Relaxed structures: CaS

A uniaxial stress strained CaS along [11-20]. Positive strain is tensile. The atoms and the rest of the lattice relaxed, so that the only stress is the imposed one.

CaS (P63/mmc), relaxed in r2SCAN (VASP):
{"group": "P6_3/mmc", "cell": {"a": 3.964, "c": 6.907}, "sites": [["Ca", "2a", 0, 0, 0], ["S", "2c", "1/3", "2/3", 0.25]]}

CaS (P63/mmc), relaxed in PBEsol (Quantum ESPRESSO):
{"group": "P6_3/mmc", "cell": {"a": 3.913, "c": 6.836}, "sites": [["Ca", "2a", 0, 0, 0], ["S", "2c", "1/3", "2/3", 0.25]]}

CaS (P63/mmc), relaxed in BEEF-vdW (VASP):
{"group": "P6_3/mmc", "cell": {"a": 3.993, "c": 6.956}, "sites": [["Ca", "2a", 0, 0, 0], ["S", "2c", "1/3", "2/3", 0.25]]}

CaS (P63/mmc), -1% uniaxial strain along [11-20], relaxed in r2SCAN (VASP):
{"group": "Cmcm", "cell": {"a": 3.924, "b": 6.888, "c": 6.916}, "sites": [["Ca", "4a", 0, 0, 0], ["S", "4c", 0, 0.3322, 0.25]]}

CaS (P63/mmc), -1% uniaxial strain along [11-20], relaxed in PBEsol (Quantum ESPRESSO):
{"group": "Cmcm", "cell": {"a": 3.874, "b": 6.802, "c": 6.845}, "sites": [["Ca", "4a", 0, 0, 0], ["S", "4c", 0, 0.3321, 0.25]]}

CaS (P63/mmc), -1% uniaxial strain along [11-20], relaxed in BEEF-vdW (VASP):
{"group": "Cmcm", "cell": {"a": 3.953, "b": 6.939, "c": 6.964}, "sites": [["Ca", "4a", 0, 0, 0], ["S", "4c", 0, 0.3324, 0.25]]}

CaS (P63/mmc), -0.5% uniaxial strain along [11-20], relaxed in r2SCAN (VASP):
{"group": "Cmcm", "cell": {"a": 3.944, "b": 6.877, "c": 6.911}, "sites": [["Ca", "4a", 0, 0, 0], ["S", "4c", 0, 0.3328, 0.25]]}

CaS (P63/mmc), -0.5% uniaxial strain along [11-20], relaxed in PBEsol (Quantum ESPRESSO):
{"group": "Cmcm", "cell": {"a": 3.894, "b": 6.79, "c": 6.841}, "sites": [["Ca", "4a", 0, 0, 0], ["S", "4c", 0, 0.3327, 0.25]]}

CaS (P63/mmc), -0.5% uniaxial strain along [11-20], relaxed in BEEF-vdW (VASP):
{"group": "Cmcm", "cell": {"a": 3.973, "b": 6.928, "c": 6.96}, "sites": [["Ca", "4a", 0, 0, 0], ["S", "4c", 0, 0.3329, 0.25]]}

CaS (P63/mmc), +0.5% uniaxial strain along [11-20], relaxed in r2SCAN (VASP):
{"group": "Cmcm", "cell": {"a": 3.984, "b": 6.854, "c": 6.904}, "sites": [["Ca", "4a", 0, 0, 0], ["S", "4c", 0, 0.3339, 0.75]]}

CaS (P63/mmc), +0.5% uniaxial strain along [11-20], relaxed in PBEsol (Quantum ESPRESSO):
{"group": "Cmcm", "cell": {"a": 3.933, "b": 6.766, "c": 6.832}, "sites": [["Ca", "4a", 0, 0, 0], ["S", "4c", 0, 0.334, 0.75]]}

CaS (P63/mmc), +0.5% uniaxial strain along [11-20], relaxed in BEEF-vdW (VASP):
{"group": "Cmcm", "cell": {"a": 4.013, "b": 6.905, "c": 6.953}, "sites": [["Ca", "4a", 0, 0, 0], ["S", "4c", 0, 0.3338, 0.75]]}

CaS (P63/mmc), +1% uniaxial strain along [11-20], relaxed in r2SCAN (VASP):
{"group": "Cmcm", "cell": {"a": 4.004, "b": 6.843, "c": 6.9}, "sites": [["Ca", "4a", 0, 0, 0], ["S", "4c", 0, 0.3344, 0.75]]}

CaS (P63/mmc), +1% uniaxial strain along [11-20], relaxed in PBEsol (Quantum ESPRESSO):
{"group": "Cmcm", "cell": {"a": 3.952, "b": 6.754, "c": 6.828}, "sites": [["Ca", "4a", 0, 0, 0], ["S", "4c", 0, 0.3346, 0.75]]}

CaS (P63/mmc), +1% uniaxial strain along [11-20], relaxed in BEEF-vdW (VASP):
{"group": "Cmcm", "cell": {"a": 4.033, "b": 6.894, "c": 6.95}, "sites": [["Ca", "4a", 0, 0, 0], ["S", "4c", 0, 0.3343, 0.75]]}

CaS (P63/mmc), +1% uniaxial strain along [11-20], other dimensions held, relaxed in r2SCAN (VASP):
{"group": "Cmcm", "cell": {"a": 4.004, "b": 6.866, "c": 6.908}, "sites": [["Ca", "4a", 0, 0, 0], ["S", "4c", 0, 0.3341, 0.75]]}

CaS (P63/mmc), +1% uniaxial strain along [11-20], other dimensions held, relaxed in PBEsol (Quantum ESPRESSO):
{"group": "Cmcm", "cell": {"a": 3.952, "b": 6.778, "c": 6.836}, "sites": [["Ca", "4a", 0, 0, 0], ["S", "4c", 0, 0.3342, 0.75]]}

CaS (P63/mmc), +1% uniaxial strain along [11-20], other dimensions held, relaxed in BEEF-vdW (VASP):
{"group": "Cmcm", "cell": {"a": 4.033, "b": 6.916, "c": 6.956}, "sites": [["Ca", "4a", 0, 0, 0], ["S", "4c", 0, 0.334, 0.75]]}
